Relaxed structures: Pt3Ni3Al2

Biaxial strain was applied to Pt3Ni3Al2 in the (001) plane. Positive strain is tensile. The atoms and the rest of the lattice relaxed, so that the only stress is the imposed one.

Pt3Ni3Al2 (Pmmm), +0.8% biaxial strain in the (001) plane, spin-polarized, relaxed in PBE (VASP):
{"group": "Pmmm", "cell": {"a": 3.671, "b": 3.869, "c": 7.522}, "sites": [["Al", "1a", 0, 0, 0], ["Al", "1c", 0, 0, 0.5], ["Ni", "1f", 0.5, 0.5, 0], ["Ni", "2r", 0, 0.5, 0.237], ["Pt", "1h", 0.5, 0.5, 0.5], ["Pt", "2s", 0.5, 0, 0.238]]}

Pt3Ni3Al2 (Pmmm), +1.6% biaxial strain in the (001) plane, spin-polarized, relaxed in PBE (VASP):
{"group": "Pmmm", "cell": {"a": 3.7, "b": 3.899, "c": 7.451}, "sites": [["Al", "1a", 0, 0, 0], ["Al", "1c", 0, 0, 0.5], ["Ni", "1f", 0.5, 0.5, 0], ["Ni", "2r", 0, 0.5, 0.2368], ["Pt", "1h", 0.5, 0.5, 0.5], ["Pt", "2s", 0.5, 0, 0.2378]]}

Pt3Ni3Al2 (Pmmm), +2.4% biaxial strain in the (001) plane, spin-polarized, relaxed in PBE (VASP):
{"group": "Pmmm", "cell": {"a": 3.729, "b": 3.93, "c": 7.377}, "sites": [["Al", "1a", 0, 0, 0], ["Al", "1c", 0, 0, 0.5], ["Ni", "1f", 0.5, 0.5, 0], ["Ni", "2r", 0, 0.5, 0.2366], ["Pt", "1h", 0.5, 0.5, 0.5], ["Pt", "2s", 0.5, 0, 0.2375]]}

Pt3Ni3Al2 (Pmmm), +2.4% biaxial strain in the (001) plane, other dimensions held, spin-polarized, relaxed in PBE (VASP):
{"group": "Pmmm", "cell": {"a": 3.729, "b": 3.93, "c": 7.594}, "sites": [["Al", "1a", 0, 0, 0], ["Al", "1c", 0, 0, 0.5], ["Ni", "1f", 0.5, 0.5, 0], ["Ni", "2r", 0, 0.5, 0.2373], ["Pt", "1h", 0.5, 0.5, 0.5], ["Pt", "2s", 0.5, 0, 0.2378]]}
